Computed properties of Pb3CdSn2Se6 (Cmmm)

This crystal was modelled from Pb3CdSn2S6 (Cmmm; itself made from PbS by substitution) by replacing S by Se.

The geometry is from r2SCAN (VASP, 450 eV cutoff) under symmetry constraints. Values from PBEsol (GPAW) and the machine-learned potential SevenNet-0 follow a separate relaxation.

Computing times, on virtual CPUs of a shared server
Method | k-points | One run
r2SCAN (VASP) | 5×5×5 | not given
r2SCAN (GPAW) | 5×5×5 | 19 min on 8 CPUs
PBEsol (GPAW) | 5×5×5 | 3.1 min on 6 CPUs
MS2 (VASP) | 5×5×5 | not given
SevenNet-0 | n/a | under 1 s on 1 CPU
One run is the wall time to compute the 12-atom cell from scratch, at fixed geometry with those k-points, plus any analysis of its bands, orbitals and charges, which differs between methods.

The density of states is a broadened average over interpolated bands, and can be 20% or more from the value at the Fermi level itself. The orbitals' densities at the program's own Fermi level add up to more than the r2SCAN density of states. Two such values in three are over 10% too low, and some by half.

Formation energy (eV/atom): r2SCAN gives −0.571, PBEsol gives −0.478, SevenNet-0 gives −0.511
Volume per atom (Å³): r2SCAN gives 27.79, PBEsol gives 26.66, SevenNet-0 gives 28.27
Density of states within 0.4 eV of E_F (states/eV per atom): r2SCAN gives 0.04, PBEsol gives 0.08

It has no band gap in r2SCAN.

At 0 K, SevenNet-0 finds it unstable, with imaginary vibration at the zone centre (down to 64i cm⁻¹).

data_Pb3CdSn2Se6
_symmetry_space_group_name_H-M 'Cmmm'
_symmetry_Int_Tables_number 65
_cell_length_a 6.082
_cell_length_b 18.04
_cell_length_c 6.077
_cell_angle_alpha 90
_cell_angle_beta 90
_cell_angle_gamma 90
loop_
_atom_site_label
_atom_site_fract_x
_atom_site_fract_y
_atom_site_fract_z
Se1 0 0.5 0.5
Se2 0 0.1702 0.5
Se3 0 0.3462 0
Se4 0 0 0
Cd1 0 0.5 0
Sn1 0 0.3374 0.5
Pb1 0 0.1651 0
Pb2 0 0 0.5